Computed properties of HfTiN2 (Pmmn)

This crystal was derived from HfZrN2 (Pmmn; itself made from HfN by substitution) by replacing Zr by Ti.

Method
We optimised the atoms and lattice with plane-wave PBE in VASP, keeping the symmetry. For comparison we relaxed it with the machine-learned potential PET-OMat-S.

Computing times, on virtual CPUs of a shared server
Method | k-points | One run
PBE (VASP) | 12×7×7 | 3.9 min on 1 CPU
PET-OMat-S | n/a | under 1 s on 1 CPU
One run is the wall time to compute the 8-atom cell from scratch, at fixed geometry with those k-points, plus any analysis of its bands, orbitals and charges, which differs between methods.

In a related crystal, the density of states at E_F still moved on a denser k-mesh. The density of states is a broadened average over interpolated bands, and can be 20% or more from the value at the Fermi level itself.

Properties
Formation energy (eV/atom): PBE gives −1.650, PET-OMat-S gives −1.701
Volume per atom (Å³): PBE gives 10.69, PET-OMat-S gives 10.71
Bulk modulus (GPa): PET-OMat-S gives 248
Density of states at E_F (states/eV per atom): PBE gives 0.36

It has no band gap in PBE, and the states at the Fermi level are mainly Ti d and Hf d.

Stability
At 0 K, PET-OMat-S finds no imaginary vibration in a supercell of 64 atoms.

Structure
Orthorhombic, Pmmn (No. 59, origin choice 1), with a = 3.062 Å, b = 5.304 Å, c = 5.267 Å
N 4e (0, 0.248, 0.258)
Ti 2b (1/2, 0, 0.417)
Hf 2a (0, 0, 0.914)